Relaxed structures: LiN3

In LiN3, every Li atom was replaced by Na or K. Each began in the structure of LiN3, and the atoms and the lattice relaxed within its symmetry.

LiN3 (C2/m), relaxed in mBEEF (VASP):
{"group": "C2/m", "cell": {"a": 5.648, "b": 3.301, "c": 4.926, "beta": 107.21}, "sites": [["Li", "2a", 0, 0, 0], ["N", "2d", 0, 0.5, 0.5], ["N", "4i", 0.1064, 0.5, 0.7447]]}

LiN3 (C2/m), relaxed in HSE06 (VASP):
{"group": "C2/m", "cell": {"a": 5.603, "b": 3.333, "c": 4.905, "beta": 106.49}, "sites": [["Li", "2a", 0, 0, 0], ["N", "2d", 0, 0.5, 0.5], ["N", "4i", 0.1107, 0.5, 0.7413]]}

NaN3 (C2/m), relaxed in HSE06 (VASP):
{"group": "C2/m", "cell": {"a": 6.363, "b": 3.678, "c": 5.478, "beta": 111.94}, "sites": [["N", "2d", 0, 0.5, 0.5], ["N", "4i", 0.0809, 0.5, 0.7305], ["Na", "2a", 0, 0, 0]]}
